Relaxed structures: In2GaAl3As6

In In2GaAl3As6, every As atom was replaced by N, P or Sb. Each began in the structure of In2GaAl3As6, and the atoms and the lattice relaxed within its symmetry.

In2GaAl3As6 (P3m1), relaxed in PBE:
{"group": "P3m1", "cell": {"a": 4.145, "c": 20.521}, "sites": [["Al", "1b", "1/3", "2/3", 0.3368], ["Al", "1c", "2/3", "1/3", 0.4968], ["Al", "1c", "2/3", "1/3", 0.8359], ["As", "1b", "1/3", "2/3", 0.1184], ["As", "1b", "1/3", "2/3", 0.4584], ["As", "1b", "1/3", "2/3", 0.7979], ["As", "1c", "2/3", "1/3", 0.2986], ["As", "1c", "2/3", "1/3", 0.6175], ["As", "1c", "2/3", "1/3", 0.9576], ["Ga", "1b", "1/3", "2/3", 0.9972], ["In", "1b", "1/3", "2/3", 0.6677], ["In", "1c", "2/3", "1/3", 0.1683]]}

In2GaAl3As6 (P3m1), relaxed in r2SCAN:
{"group": "P3m1", "cell": {"a": 4.1, "c": 20.317}, "sites": [["Al", "1b", "1/3", "2/3", 0.3365], ["Al", "1c", "2/3", "1/3", 0.497], ["Al", "1c", "2/3", "1/3", 0.8361], ["As", "1b", "1/3", "2/3", 0.1181], ["As", "1b", "1/3", "2/3", 0.4583], ["As", "1b", "1/3", "2/3", 0.798], ["As", "1c", "2/3", "1/3", 0.2981], ["As", "1c", "2/3", "1/3", 0.6177], ["As", "1c", "2/3", "1/3", 0.958], ["Ga", "1b", "1/3", "2/3", 0.9974], ["In", "1b", "1/3", "2/3", 0.668], ["In", "1c", "2/3", "1/3", 0.168]]}

In2GaAl3N6 (P3m1), relaxed in PBE:
{"group": "P3m1", "cell": {"a": 3.281, "c": 16.149}, "sites": [["Al", "1b", "1/3", "2/3", 0.3414], ["Al", "1c", "2/3", "1/3", 0.4938], ["Al", "1c", "2/3", "1/3", 0.8371], ["Ga", "1b", "1/3", "2/3", 0.9943], ["In", "1b", "1/3", "2/3", 0.666], ["In", "1c", "2/3", "1/3", 0.1701], ["N", "1b", "1/3", "2/3", 0.1147], ["N", "1b", "1/3", "2/3", 0.4588], ["N", "1b", "1/3", "2/3", 0.8028], ["N", "1c", "2/3", "1/3", 0.307], ["N", "1c", "2/3", "1/3", 0.6102], ["N", "1c", "2/3", "1/3", 0.9548]]}

In2GaAl3P6 (P3m1), held on the lattice of In2GaAl3As6, relaxed in PBE:
{"group": "P3m1", "cell": {"a": 4.145, "c": 20.521}, "sites": [["Al", "1b", "1/3", "2/3", 0.3374], ["Al", "1c", "2/3", "1/3", 0.4971], ["Al", "1c", "2/3", "1/3", 0.8363], ["Ga", "1b", "1/3", "2/3", 0.9974], ["In", "1b", "1/3", "2/3", 0.6665], ["In", "1c", "2/3", "1/3", 0.1673], ["P", "1b", "1/3", "2/3", 0.1186], ["P", "1b", "1/3", "2/3", 0.4585], ["P", "1b", "1/3", "2/3", 0.798], ["P", "1c", "2/3", "1/3", 0.2989], ["P", "1c", "2/3", "1/3", 0.6175], ["P", "1c", "2/3", "1/3", 0.9575]]}
